Relaxed structures: InAsO3

In InAsO3, every In atom was replaced by Ga or Y. Each began in the structure of InAsO3, and the atoms and the lattice relaxed within its symmetry.

YAsO3 (R3m), held on the lattice of InAsO3, relaxed in HSE06 (VASP):
{"group": "R3m", "cell": {"a": 5.81, "c": 8.031}, "sites": [["As", "3a", 0, 0, 0.3526], ["O", "9b", 0.1901, 0.3803, 0.8895], ["Y", "3a", 0, 0, 0.9982]]}
